Relaxed structures: NaCuO2

In NaCuO2, a fraction x of the Na atoms was replaced by Li. Every composition used one cell of 8 atoms with 2 of these sites, and the atoms and the lattice relaxed.

LiCuO2 (C2/m), relaxed in PBE:
{"group": "C2/m", "cell": {"a": 5.894, "b": 2.729, "c": 5.554, "beta": 118.42}, "sites": [["Cu", "2a", 0, 0, 0], ["Li", "2c", 0, 0, 0.5], ["O", "4i", 0.0871, 0.5, 0.2535]]}
